Na2K2SSe (P4mm)

Na2K2SSe was derived from Na2Li2SSe (P4mm) by replacing Li by K.

VASP relaxed the cell in HSE06, with PBE PAW potentials (Na_pv, S, K_sv, Se), a 520 eV cutoff, Gaussian smearing of 0.02 eV, 25% exact exchange screened at 0.2 1/Å, and energies, forces and stresses corrected to twice the k-points along each axis by r2SCAN's change. That geometry also served for G0W0@r2SCAN (VASP).

Computing times, on virtual CPUs of a shared Intel Xeon server
Method | k-points | One run
HSE06 (VASP) | 5×5×3 | 5.5 min on 6 CPUs
r2SCAN (VASP) | 5×5×3 | 88 s on 1 CPU
r2SCAN+rVV10 (VASP) | 5×5×3 | 2.4 min on 1 CPU
DD-RSH-CAM (VASP) | 3×3×2 | 2.8 min on 1 CPU
G0W0@r2SCAN (VASP) | 4×4×2 | 16 min on 16 CPUs
evGW0@r2SCAN (VASP) | 3×3×2 | 6.6 min on 16 CPUs
One run is the wall time to compute the 6-atom cell from scratch, at fixed geometry with those k-points, plus any analysis of its bands, orbitals and charges, which differs between methods. One run of DD-RSH-CAM (VASP) leaves out the run for its permittivity. Semilocal runs correct the energies, forces and stresses of HSE06 (VASP) for a coarse k-mesh, and a single run's time leaves them out.

A machine-learned potential finds that this structure, once disturbed, distorts and gains at least 165 meV per atom. The G0W0@r2SCAN gap is rough, as its basis and k-mesh aren't fully converged. The formation energy's elemental references include the S8 molecule.

data_Na2K2SSe
_symmetry_space_group_name_H-M 'P4mm'
_symmetry_Int_Tables_number 99
_cell_length_a 4.744
_cell_length_b 4.744
_cell_length_c 7.931
_cell_angle_alpha 90
_cell_angle_beta 90
_cell_angle_gamma 90
loop_
_atom_site_label
_atom_site_fract_x
_atom_site_fract_y
_atom_site_fract_z
K1 0 0.5 0.6623
Na1 0 0 0.0451
Na2 0.5 0.5 0.254
S1 0.5 0.5 0.9134
Se1 0 0 0.3926

At 0 K, PBEsol in the program VASP finds it unstable, with imaginary vibration at the zone centre (down to 80i cm⁻¹).

Property | Method and value
Band gap (eV) | HSE06 gives 2.40, G0W0@r2SCAN gives 3.22
Formation energy (eV/atom) | HSE06 gives −0.957
Volume per atom (Å³) | HSE06 gives 29.75

In HSE06 the gap is indirect; the conduction edge is mainly Na s, Se s and S s. The self-consistent evGW0@r2SCAN in the program VASP gives a band gap of 3.38 eV. AK13 in the program VASP disagrees on the band gap, giving 5.70 eV. LDA in the program ABINIT disagrees on the band gap, giving 1.33 eV.